Relaxed structures: NbWMo2S8

In NbWMo2S8, one Mo atom in 6 (site 2 of 2) was replaced by Sc, Sb or Bi. All runs used one cell of 36 atoms, in which the atoms and the lattice relaxed.

Sc substituting for Mo (site 2 of 2) in NbWMo2S8 (P3m1), 1 in 6, relaxed in PBE+D3(BJ) (VASP):
{"group": "P31m", "cell": {"a": 5.584, "c": 23.845}, "sites": [["Mo", "2b", "1/3", "2/3", 0.6244], ["Mo", "3c", 0, 0.6666, 0.3764], ["Nb", "1a", 0, 0, 0.1255], ["Nb", "2b", "1/3", "2/3", 0.1255], ["S", "1a", 0, 0, 0.3119], ["S", "1a", 0, 0, 0.4409], ["S", "1a", 0, 0, 0.8088], ["S", "1a", 0, 0, 0.9386], ["S", "2b", "1/3", "2/3", 0.3118], ["S", "2b", "1/3", "2/3", 0.4408], ["S", "2b", "1/3", "2/3", 0.8089], ["S", "2b", "1/3", "2/3", 0.9387], ["S", "3c", 0, 0.6447, 0.5591], ["S", "3c", 0, 0.6449, 0.6897], ["S", "3c", 0, 0.6667, 0.1922], ["S", "3c", 0, 0.6667, 0.0588], ["Sc", "1a", 0, 0, 0.6244], ["W", "3c", 0, 0.6666, 0.8737]]}

Sb substituting for Mo (site 2 of 2) in NbWMo2S8 (P3m1), 1 in 6, relaxed in PBE+D3(BJ) (VASP):
{"group": "P31m", "cell": {"a": 5.598, "c": 23.936}, "sites": [["Mo", "2b", "1/3", "2/3", 0.6244], ["Mo", "3c", 0, 0.6668, 0.3749], ["Nb", "1a", 0, 0, 0.1255], ["Nb", "2b", "1/3", "2/3", 0.1255], ["S", "1a", 0, 0, 0.3107], ["S", "1a", 0, 0, 0.4392], ["S", "1a", 0, 0, 0.8104], ["S", "1a", 0, 0, 0.9398], ["S", "2b", "1/3", "2/3", 0.3107], ["S", "2b", "1/3", "2/3", 0.439], ["S", "2b", "1/3", "2/3", 0.8107], ["S", "2b", "1/3", "2/3", 0.9398], ["S", "3c", 0, 0.6366, 0.6912], ["S", "3c", 0, 0.6366, 0.5577], ["S", "3c", 0, 0.6667, 0.0591], ["S", "3c", 0, 0.6667, 0.1918], ["Sb", "1a", 0, 0, 0.6245], ["W", "3c", 0, 0.6668, 0.8752]]}

Bi substituting for Mo (site 2 of 2) in NbWMo2S8 (P3m1), 1 in 6, relaxed in PBE+D3(BJ) (VASP):
{"group": "P31m", "cell": {"a": 5.631, "c": 23.914}, "sites": [["Bi", "1a", 0, 0, 0.3756], ["Mo", "2b", "1/3", "2/3", 0.3757], ["Mo", "3c", 0, 0.3332, 0.6252], ["Nb", "1a", 0, 0, 0.8745], ["Nb", "2b", "1/3", "2/3", 0.8745], ["S", "1a", 0, 0, 0.0603], ["S", "1a", 0, 0, 0.1894], ["S", "1a", 0, 0, 0.5608], ["S", "1a", 0, 0, 0.6891], ["S", "2b", "1/3", "2/3", 0.0603], ["S", "2b", "1/3", "2/3", 0.1888], ["S", "2b", "1/3", "2/3", 0.5614], ["S", "2b", "1/3", "2/3", 0.6892], ["S", "3c", 0, 0.3333, 0.9406], ["S", "3c", 0, 0.3333, 0.8084], ["S", "3c", 0, 0.3834, 0.4435], ["S", "3c", 0, 0.3836, 0.3077], ["W", "3c", 0, 0.3332, 0.1247]]}
